Relaxed structures: C22H12S4

Hydrostatic pressure was applied to C22H12S4. The atoms and the lattice relaxed at each pressure.

C22H12S4 (P-1), relaxed in HSE06+D3 (VASP):
{"group": "P-1", "cell": {"a": 5.973, "b": 7.992, "c": 18.132, "alpha": 85.17, "beta": 82.27, "gamma": 85.69}, "sites": [["C", "2i", 0.0383, 0.5272, 0.9647], ["C", "2i", 0.0401, 0.7656, 0.7662], ["C", "2i", 0.0537, 0.7586, 0.1987], ["C", "2i", 0.0699, 0.7381, 0.2759], ["C", "2i", 0.0757, 0.6737, 0.8312], ["C", "2i", 0.0794, 0.3591, 0.5984], ["C", "2i", 0.0972, 0.3409, 0.6733], ["C", "2i", 0.1077, 0.7001, 0.4288], ["C", "2i", 0.1823, 0.8653, 0.6373], ["C", "2i", 0.2143, 0.773, 0.7054], ["C", "2i", 0.2175, 0.8362, 0.1505], ["C", "2i", 0.2587, 0.7986, 0.3034], ["C", "2i", 0.2734, 0.7766, 0.3807], ["C", "2i", 0.2884, 0.5863, 0.8385], ["C", "2i", 0.3532, 0.8692, 0.5788], ["C", "2i", 0.4001, 0.309, 0.3489], ["C", "2i", 0.4044, 0.8989, 0.1781], ["C", "2i", 0.4245, 0.8803, 0.2528], ["C", "2i", 0.4274, 0.6848, 0.7125], ["C", "2i", 0.4364, 0.2185, 0.4143], ["C", "2i", 0.4601, 0.9714, 0.0349], ["C", "2i", 0.4602, 0.5916, 0.7804], ["H", "2i", 0.0205, 0.9329, 0.632], ["H", "2i", 0.0902, 0.2873, 0.8222], ["H", "2i", 0.1212, 0.6849, 0.488], ["H", "2i", 0.1217, 0.1668, 0.2393], ["H", "2i", 0.2098, 0.4196, 0.5603], ["H", "2i", 0.2386, 0.3773, 0.3437], ["H", "2i", 0.2404, 0.387, 0.6944], ["H", "2i", 0.3025, 0.2145, 0.461], ["H", "2i", 0.3252, 0.94, 0.5269], ["H", "2i", 0.3777, 0.4757, 0.2142], ["H", "2i", 0.4183, 0.8216, 0.4014], ["H", "2i", 0.434, 0.0711, 0.726], ["S", "2i", 0.129, 0.3451, 0.0917], ["S", "2i", 0.2123, 0.8659, 0.0552], ["S", "2i", 0.3134, 0.4771, 0.9239], ["S", "2i", 0.404, 0, 0.8883]]}

C22H12S4 (P-1), at 1 GPa, relaxed in HSE06+D3 (VASP):
{"group": "P-1", "cell": {"a": 5.843, "b": 7.673, "c": 17.969, "alpha": 85.41, "beta": 82.63, "gamma": 85.62}, "sites": [["C", "2i", 0.0382, 0.7685, 0.7637], ["C", "2i", 0.039, 0.528, 0.9645], ["C", "2i", 0.0438, 0.7564, 0.1999], ["C", "2i", 0.0613, 0.7356, 0.2778], ["C", "2i", 0.0763, 0.676, 0.8297], ["C", "2i", 0.0907, 0.3626, 0.5958], ["C", "2i", 0.102, 0.6971, 0.4318], ["C", "2i", 0.1098, 0.3439, 0.6711], ["C", "2i", 0.1812, 0.8666, 0.6335], ["C", "2i", 0.2124, 0.8346, 0.1515], ["C", "2i", 0.2158, 0.7749, 0.7027], ["C", "2i", 0.2559, 0.7964, 0.3054], ["C", "2i", 0.2722, 0.7739, 0.3833], ["C", "2i", 0.2949, 0.5873, 0.8379], ["C", "2i", 0.3552, 0.8694, 0.5748], ["C", "2i", 0.3899, 0.3098, 0.351], ["C", "2i", 0.4052, 0.8979, 0.1792], ["C", "2i", 0.4263, 0.879, 0.2546], ["C", "2i", 0.4288, 0.2195, 0.4175], ["C", "2i", 0.4345, 0.6855, 0.7106], ["C", "2i", 0.4598, 0.9708, 0.0352], ["C", "2i", 0.47, 0.5919, 0.7795], ["H", "2i", 0.0149, 0.9351, 0.6273], ["H", "2i", 0.1046, 0.2898, 0.821], ["H", "2i", 0.1165, 0.6818, 0.4914], ["H", "2i", 0.1277, 0.163, 0.2427], ["H", "2i", 0.2239, 0.379, 0.3451], ["H", "2i", 0.2248, 0.4238, 0.5575], ["H", "2i", 0.2571, 0.3904, 0.6925], ["H", "2i", 0.2922, 0.2163, 0.4642], ["H", "2i", 0.325, 0.9402, 0.5221], ["H", "2i", 0.364, 0.477, 0.2143], ["H", "2i", 0.4217, 0.8191, 0.4041], ["H", "2i", 0.4279, 0.0713, 0.7242], ["S", "2i", 0.1326, 0.3421, 0.093], ["S", "2i", 0.2059, 0.8637, 0.0554], ["S", "2i", 0.3215, 0.4792, 0.925], ["S", "2i", 0.3988, 0.9999, 0.8877]]}

C22H12S4 (P-1), at 1 GPa, relaxed in r2SCAN+D3(BJ) (our DFT code):
{"group": "P-1", "cell": {"a": 5.796, "b": 7.498, "c": 17.951, "alpha": 86.0, "beta": 82.73, "gamma": 85.54}, "sites": [["C", "2i", 0.0373, 0.7684, 0.7626], ["C", "2i", 0.038, 0.7563, 0.2006], ["C", "2i", 0.0394, 0.5272, 0.9643], ["C", "2i", 0.057, 0.7356, 0.2784], ["C", "2i", 0.0765, 0.6758, 0.8289], ["C", "2i", 0.0968, 0.3621, 0.595], ["C", "2i", 0.0993, 0.6966, 0.4326], ["C", "2i", 0.1167, 0.3434, 0.6705], ["C", "2i", 0.1815, 0.8664, 0.6325], ["C", "2i", 0.2096, 0.8335, 0.1519], ["C", "2i", 0.2173, 0.775, 0.7018], ["C", "2i", 0.2559, 0.7958, 0.3062], ["C", "2i", 0.2725, 0.7729, 0.3841], ["C", "2i", 0.2983, 0.5873, 0.8376], ["C", "2i", 0.3581, 0.8693, 0.5739], ["C", "2i", 0.3824, 0.3094, 0.3511], ["C", "2i", 0.4055, 0.8971, 0.1797], ["C", "2i", 0.4225, 0.2189, 0.4179], ["C", "2i", 0.4283, 0.8781, 0.2552], ["C", "2i", 0.4402, 0.6856, 0.7103], ["C", "2i", 0.4601, 0.97, 0.0353], ["C", "2i", 0.4765, 0.592, 0.7794], ["H", "2i", 0.0126, 0.9341, 0.6261], ["H", "2i", 0.1125, 0.2898, 0.8204], ["H", "2i", 0.1143, 0.6813, 0.4922], ["H", "2i", 0.1312, 0.1636, 0.244], ["H", "2i", 0.2142, 0.3784, 0.3448], ["H", "2i", 0.2327, 0.4227, 0.5568], ["H", "2i", 0.2666, 0.3889, 0.692], ["H", "2i", 0.2844, 0.2154, 0.4645], ["H", "2i", 0.327, 0.9395, 0.521], ["H", "2i", 0.3553, 0.4769, 0.2143], ["H", "2i", 0.4236, 0.0725, 0.7235], ["H", "2i", 0.4245, 0.8177, 0.4048], ["S", "2i", 0.1356, 0.3414, 0.0936], ["S", "2i", 0.2029, 0.8604, 0.0554], ["S", "2i", 0.3271, 0.4792, 0.9251], ["S", "2i", 0.3959, 0.9989, 0.8872]]}

C22H12S4 (P-1), at 1 GPa, relaxed in r2SCAN+rVV10 (our DFT code):
{"group": "P-1", "cell": {"a": 5.79, "b": 7.496, "c": 17.93, "alpha": 86.19, "beta": 82.8, "gamma": 85.52}, "sites": [["C", "2i", 0.0367, 0.7689, 0.7628], ["C", "2i", 0.0382, 0.756, 0.2003], ["C", "2i", 0.0393, 0.5271, 0.9643], ["C", "2i", 0.0572, 0.7353, 0.2782], ["C", "2i", 0.0763, 0.6761, 0.8291], ["C", "2i", 0.0967, 0.3624, 0.5951], ["C", "2i", 0.0996, 0.6964, 0.4327], ["C", "2i", 0.1167, 0.3437, 0.6708], ["C", "2i", 0.1806, 0.8673, 0.6327], ["C", "2i", 0.21, 0.8331, 0.1518], ["C", "2i", 0.2167, 0.7756, 0.702], ["C", "2i", 0.2565, 0.7955, 0.3062], ["C", "2i", 0.2733, 0.7725, 0.3843], ["C", "2i", 0.2982, 0.5873, 0.8375], ["C", "2i", 0.3574, 0.8702, 0.574], ["C", "2i", 0.3825, 0.3092, 0.3511], ["C", "2i", 0.4059, 0.8967, 0.1798], ["C", "2i", 0.4229, 0.2186, 0.4179], ["C", "2i", 0.429, 0.8777, 0.2553], ["C", "2i", 0.4399, 0.6859, 0.7104], ["C", "2i", 0.4602, 0.9698, 0.0353], ["C", "2i", 0.4764, 0.5919, 0.7794], ["H", "2i", 0.0114, 0.9354, 0.6265], ["H", "2i", 0.1128, 0.29, 0.8208], ["H", "2i", 0.1145, 0.6813, 0.4925], ["H", "2i", 0.1321, 0.1627, 0.2437], ["H", "2i", 0.2141, 0.3787, 0.3448], ["H", "2i", 0.2331, 0.4231, 0.557], ["H", "2i", 0.2669, 0.3891, 0.6925], ["H", "2i", 0.2846, 0.2152, 0.4645], ["H", "2i", 0.3262, 0.9408, 0.5212], ["H", "2i", 0.3551, 0.4773, 0.2144], ["H", "2i", 0.4226, 0.0728, 0.7232], ["H", "2i", 0.4255, 0.8174, 0.4052], ["S", "2i", 0.136, 0.3408, 0.0935], ["S", "2i", 0.2029, 0.8598, 0.0552], ["S", "2i", 0.3274, 0.479, 0.925], ["S", "2i", 0.3957, 0.9986, 0.8869]]}

C22H12S4 (P-1), at 2 GPa, relaxed in r2SCAN+rVV10 (our DFT code):
{"group": "P-1", "cell": {"a": 5.721, "b": 7.324, "c": 17.833, "alpha": 86.42, "beta": 82.96, "gamma": 85.44}, "sites": [["C", "2i", 0.0327, 0.756, 0.2012], ["C", "2i", 0.0351, 0.7698, 0.7615], ["C", "2i", 0.0391, 0.5272, 0.9641], ["C", "2i", 0.053, 0.735, 0.2794], ["C", "2i", 0.076, 0.6765, 0.8282], ["C", "2i", 0.0972, 0.6947, 0.4344], ["C", "2i", 0.1025, 0.3636, 0.5935], ["C", "2i", 0.123, 0.3446, 0.6695], ["C", "2i", 0.1794, 0.8676, 0.6308], ["C", "2i", 0.2071, 0.833, 0.1524], ["C", "2i", 0.217, 0.7761, 0.7006], ["C", "2i", 0.2561, 0.7944, 0.3075], ["C", "2i", 0.2734, 0.771, 0.3859], ["C", "2i", 0.3011, 0.5873, 0.8372], ["C", "2i", 0.3581, 0.8705, 0.572], ["C", "2i", 0.3771, 0.3095, 0.3522], ["C", "2i", 0.4064, 0.8967, 0.1805], ["C", "2i", 0.4189, 0.2187, 0.4195], ["C", "2i", 0.4305, 0.8775, 0.2564], ["C", "2i", 0.4435, 0.686, 0.7094], ["C", "2i", 0.4601, 0.9695, 0.0354], ["C", "2i", 0.4815, 0.5919, 0.779], ["H", "2i", 0.0075, 0.9358, 0.6242], ["H", "2i", 0.1127, 0.6793, 0.4944], ["H", "2i", 0.1208, 0.2901, 0.8199], ["H", "2i", 0.1363, 0.1616, 0.2454], ["H", "2i", 0.2061, 0.3793, 0.3456], ["H", "2i", 0.2411, 0.4245, 0.5554], ["H", "2i", 0.2756, 0.3898, 0.6914], ["H", "2i", 0.2788, 0.2152, 0.4661], ["H", "2i", 0.3256, 0.9411, 0.5188], ["H", "2i", 0.3475, 0.478, 0.2146], ["H", "2i", 0.4189, 0.0725, 0.7221], ["H", "2i", 0.4284, 0.8156, 0.4068], ["S", "2i", 0.1389, 0.3401, 0.0943], ["S", "2i", 0.1992, 0.859, 0.0553], ["S", "2i", 0.3313, 0.48, 0.9255], ["S", "2i", 0.3929, 0.9981, 0.8867]]}

C22H12S4 (P-1), at 3 GPa, relaxed in r2SCAN+rVV10 (our DFT code):
{"group": "P-1", "cell": {"a": 5.671, "b": 7.179, "c": 17.779, "alpha": 86.45, "beta": 83.05, "gamma": 85.41}, "sites": [["C", "2i", 0.0282, 0.7568, 0.2019], ["C", "2i", 0.0344, 0.7699, 0.7604], ["C", "2i", 0.0398, 0.5271, 0.964], ["C", "2i", 0.0494, 0.7356, 0.2803], ["C", "2i", 0.0761, 0.6765, 0.8275], ["C", "2i", 0.0951, 0.6941, 0.4355], ["C", "2i", 0.1073, 0.3641, 0.5923], ["C", "2i", 0.1286, 0.3444, 0.6685], ["C", "2i", 0.1793, 0.8671, 0.6292], ["C", "2i", 0.2043, 0.8337, 0.1529], ["C", "2i", 0.2179, 0.7759, 0.6995], ["C", "2i", 0.255, 0.7947, 0.3083], ["C", "2i", 0.2733, 0.7707, 0.3868], ["C", "2i", 0.3038, 0.5872, 0.837], ["C", "2i", 0.3596, 0.8697, 0.5705], ["C", "2i", 0.3723, 0.3103, 0.3528], ["C", "2i", 0.4066, 0.8972, 0.1808], ["C", "2i", 0.4148, 0.2193, 0.4205], ["C", "2i", 0.4314, 0.8782, 0.2569], ["C", "2i", 0.4467, 0.6856, 0.7088], ["C", "2i", 0.4599, 0.9695, 0.0356], ["C", "2i", 0.4857, 0.5914, 0.7788], ["H", "2i", 0.0054, 0.9351, 0.6222], ["H", "2i", 0.1112, 0.6782, 0.4957], ["H", "2i", 0.1274, 0.2895, 0.819], ["H", "2i", 0.1389, 0.1614, 0.2468], ["H", "2i", 0.1993, 0.38, 0.3458], ["H", "2i", 0.2475, 0.4252, 0.5541], ["H", "2i", 0.2732, 0.2154, 0.4671], ["H", "2i", 0.2832, 0.3893, 0.6903], ["H", "2i", 0.3262, 0.9402, 0.517], ["H", "2i", 0.3416, 0.4789, 0.2145], ["H", "2i", 0.416, 0.0715, 0.7217], ["H", "2i", 0.4305, 0.8149, 0.4077], ["S", "2i", 0.1405, 0.3402, 0.095], ["S", "2i", 0.196, 0.8589, 0.0557], ["S", "2i", 0.3351, 0.4811, 0.9259], ["S", "2i", 0.3905, 0.9976, 0.8867]]}

C22H12S4 (P-1), at 4 GPa, relaxed in HSE06+D3 (VASP):
{"group": "P-1", "cell": {"a": 5.628, "b": 7.191, "c": 17.731, "alpha": 85.91, "beta": 83.1, "gamma": 85.44}, "sites": [["C", "2i", 0.028, 0.7562, 0.2023], ["C", "2i", 0.0336, 0.7713, 0.7603], ["C", "2i", 0.0403, 0.5282, 0.9642], ["C", "2i", 0.0493, 0.7353, 0.2808], ["C", "2i", 0.0752, 0.6782, 0.8278], ["C", "2i", 0.0957, 0.6945, 0.4361], ["C", "2i", 0.107, 0.3652, 0.5916], ["C", "2i", 0.1284, 0.3459, 0.6676], ["C", "2i", 0.178, 0.8678, 0.6287], ["C", "2i", 0.2038, 0.8338, 0.153], ["C", "2i", 0.2173, 0.7762, 0.6992], ["C", "2i", 0.2547, 0.7957, 0.3085], ["C", "2i", 0.2729, 0.7725, 0.3872], ["C", "2i", 0.3039, 0.5881, 0.8372], ["C", "2i", 0.3577, 0.8697, 0.5698], ["C", "2i", 0.3733, 0.3121, 0.3536], ["C", "2i", 0.4068, 0.8981, 0.1807], ["C", "2i", 0.4165, 0.2211, 0.4215], ["C", "2i", 0.4313, 0.8797, 0.2568], ["C", "2i", 0.4459, 0.6847, 0.7083], ["C", "2i", 0.4595, 0.9698, 0.0356], ["C", "2i", 0.4853, 0.591, 0.7787], ["H", "2i", 0.0037, 0.9368, 0.6217], ["H", "2i", 0.1123, 0.6787, 0.4963], ["H", "2i", 0.1284, 0.2907, 0.8183], ["H", "2i", 0.1402, 0.1591, 0.2468], ["H", "2i", 0.1999, 0.3829, 0.3468], ["H", "2i", 0.2472, 0.4277, 0.5533], ["H", "2i", 0.2753, 0.2175, 0.4684], ["H", "2i", 0.2831, 0.3922, 0.6893], ["H", "2i", 0.3237, 0.941, 0.5161], ["H", "2i", 0.3412, 0.4798, 0.2146], ["H", "2i", 0.4156, 0.0694, 0.7219], ["H", "2i", 0.4303, 0.8179, 0.4079], ["S", "2i", 0.1405, 0.3394, 0.0948], ["S", "2i", 0.1945, 0.8609, 0.0561], ["S", "2i", 0.3356, 0.4824, 0.9261], ["S", "2i", 0.3896, 0.9991, 0.8872]]}

C22H12S4 (P-1), at 4 GPa, relaxed in r2SCAN+rVV10 (our DFT code):
{"group": "P-1", "cell": {"a": 5.627, "b": 7.065, "c": 17.735, "alpha": 86.47, "beta": 83.14, "gamma": 85.41}, "sites": [["C", "2i", 0.0242, 0.7576, 0.2026], ["C", "2i", 0.0338, 0.7699, 0.7596], ["C", "2i", 0.04, 0.5271, 0.9639], ["C", "2i", 0.0464, 0.7362, 0.281], ["C", "2i", 0.0763, 0.6764, 0.8271], ["C", "2i", 0.0935, 0.6938, 0.4364], ["C", "2i", 0.1112, 0.3643, 0.5914], ["C", "2i", 0.133, 0.344, 0.6676], ["C", "2i", 0.1788, 0.8665, 0.6281], ["C", "2i", 0.2022, 0.8342, 0.1533], ["C", "2i", 0.2186, 0.7758, 0.6988], ["C", "2i", 0.2544, 0.7952, 0.3089], ["C", "2i", 0.2734, 0.7706, 0.3876], ["C", "2i", 0.306, 0.5868, 0.8369], ["C", "2i", 0.3605, 0.8689, 0.5694], ["C", "2i", 0.3685, 0.3112, 0.3533], ["C", "2i", 0.4068, 0.8978, 0.1811], ["C", "2i", 0.4118, 0.22, 0.4213], ["C", "2i", 0.4323, 0.8789, 0.2573], ["C", "2i", 0.4494, 0.6852, 0.7083], ["C", "2i", 0.4597, 0.9695, 0.0357], ["C", "2i", 0.4892, 0.5907, 0.7786], ["H", "2i", 0.0035, 0.9347, 0.6207], ["H", "2i", 0.1103, 0.6777, 0.4967], ["H", "2i", 0.133, 0.289, 0.8182], ["H", "2i", 0.141, 0.1611, 0.2478], ["H", "2i", 0.1939, 0.381, 0.346], ["H", "2i", 0.2528, 0.4256, 0.5531], ["H", "2i", 0.269, 0.2159, 0.4677], ["H", "2i", 0.2893, 0.3888, 0.6894], ["H", "2i", 0.3265, 0.9395, 0.5156], ["H", "2i", 0.3366, 0.4801, 0.2144], ["H", "2i", 0.4133, 0.0705, 0.7214], ["H", "2i", 0.4325, 0.8145, 0.4084], ["S", "2i", 0.1419, 0.3402, 0.0956], ["S", "2i", 0.1933, 0.8587, 0.0559], ["S", "2i", 0.3378, 0.4818, 0.9264], ["S", "2i", 0.3883, 0.9971, 0.8868]]}
